Relaxed structures: MgCd5S2Te4

In MgCd5S2Te4, every Mg atom was replaced by Zn or Hg. Each began in the structure of MgCd5S2Te4, and the atoms and the lattice relaxed within its symmetry.

MgCd5S2Te4 (P3m1), relaxed in SOGGA (VASP):
{"group": "P3m1", "cell": {"a": 4.414, "c": 21.569}, "sites": [["Cd", "1b", "1/3", "2/3", 0.6657], ["Cd", "1b", "1/3", "2/3", 0.9898], ["Cd", "1c", "2/3", "1/3", 0.1692], ["Cd", "1c", "2/3", "1/3", 0.4865], ["Cd", "1c", "2/3", "1/3", 0.8444], ["Mg", "1b", "1/3", "2/3", 0.3456], ["S", "1b", "1/3", "2/3", 0.4581], ["S", "1c", "2/3", "1/3", 0.961], ["Te", "1b", "1/3", "2/3", 0.1199], ["Te", "1b", "1/3", "2/3", 0.7949], ["Te", "1c", "2/3", "1/3", 0.2982], ["Te", "1c", "2/3", "1/3", 0.6166]]}

ZnCd5S2Te4 (P3m1), relaxed in SOGGA (VASP):
{"group": "P3m1", "cell": {"a": 4.363, "c": 21.484}, "sites": [["Cd", "1b", "1/3", "2/3", 0.6643], ["Cd", "1b", "1/3", "2/3", 0.9926], ["Cd", "1c", "2/3", "1/3", 0.1747], ["Cd", "1c", "2/3", "1/3", 0.4822], ["Cd", "1c", "2/3", "1/3", 0.8452], ["S", "1b", "1/3", "2/3", 0.4516], ["S", "1c", "2/3", "1/3", 0.9621], ["Te", "1b", "1/3", "2/3", 0.1231], ["Te", "1b", "1/3", "2/3", 0.7935], ["Te", "1c", "2/3", "1/3", 0.3044], ["Te", "1c", "2/3", "1/3", 0.6127], ["Zn", "1b", "1/3", "2/3", 0.3437]]}

HgCd5S2Te4 (P3m1), relaxed in SOGGA (VASP):
{"group": "P3m1", "cell": {"a": 4.418, "c": 21.747}, "sites": [["Cd", "1b", "1/3", "2/3", 0.6676], ["Cd", "1b", "1/3", "2/3", 0.9882], ["Cd", "1c", "2/3", "1/3", 0.1663], ["Cd", "1c", "2/3", "1/3", 0.4896], ["Cd", "1c", "2/3", "1/3", 0.8447], ["Hg", "1b", "1/3", "2/3", 0.3447], ["S", "1b", "1/3", "2/3", 0.4612], ["S", "1c", "2/3", "1/3", 0.9604], ["Te", "1b", "1/3", "2/3", 0.1178], ["Te", "1b", "1/3", "2/3", 0.7958], ["Te", "1c", "2/3", "1/3", 0.2948], ["Te", "1c", "2/3", "1/3", 0.6189]]}
